Relaxed structures: PbZnSSe

In PbZnSSe, every Zn atom was replaced by Be, Mg or Hg. Each began in the structure of PbZnSSe, and the atoms and the lattice relaxed within its symmetry.

PbHgSSe (Pmm2), unstable to distortion according to a learned potential, relaxed in PBEsol (VASP):
{"group": "Pmm2", "cell": {"a": 4.237, "b": 5.666, "c": 4.201}, "sites": [["Hg", "1d", 0.5, 0.5, 0.8497], ["Pb", "1a", 0, 0, 0.2267], ["S", "1b", 0, 0.5, 0.2165], ["Se", "1c", 0.5, 0, 0.7071]]}
